Relaxed structures: WMoSTe3

One point defect at a time was put into WMoSTe3: Mo-on-S antisite; Te vacancy (site 2 of 3); Mo-on-W antisite. The perfect cell has 24 atoms. Its lattice was held, and the atoms relaxed.

A neutral Mo-on-S antisite in WMoSTe3 (P3m1), 24-atom cell, spin-polarized, relaxed in rev-vdW-DF2 (VASP):
{"group": "P3m1", "cell": {"a": 6.871, "c": 13.668}, "sites": [["Mo", "1a", 0, 0, 0.3969], ["Mo", "1a", 0, 0, 0.7374], ["Mo", "3d", 0.5013, 0.0026, 0.7353], ["S", "3d", 0.0006, 0.5003, 0.3779], ["Te", "1a", 0, 0, 0.1311], ["Te", "1c", "2/3", "1/3", 0.5986], ["Te", "1c", "2/3", "1/3", 0.8721], ["Te", "3d", 0.1651, 0.3302, 0.6], ["Te", "3d", 0.1674, 0.3348, 0.8717], ["Te", "3d", 0.5005, 0.0011, 0.1337], ["W", "1c", "2/3", "1/3", 0.2727], ["W", "3d", 0.1601, 0.3202, 0.2785]]}

A neutral Te vacancy (site 2 of 3) in WMoSTe3 (P3m1), 24-atom cell, relaxed in rev-vdW-DF2 (VASP):
{"group": "P3m1", "cell": {"a": 6.871, "c": 13.668}, "sites": [["Mo", "1b", "1/3", "2/3", 0.7415], ["Mo", "3d", 0.3132, 0.1566, 0.7427], ["S", "1b", "1/3", "2/3", 0.375], ["S", "3d", 0.3327, 0.1664, 0.375], ["Te", "1a", 0, 0, 0.8844], ["Te", "1b", "1/3", "2/3", 0.1305], ["Te", "3d", 0.3339, 0.1669, 0.1304], ["Te", "3d", 0.5, 0.0001, 0.6072], ["Te", "3d", 0.5031, 0.0062, 0.8738], ["W", "1a", 0, 0, 0.2681], ["W", "3d", 0.5001, 0.0001, 0.2686]]}
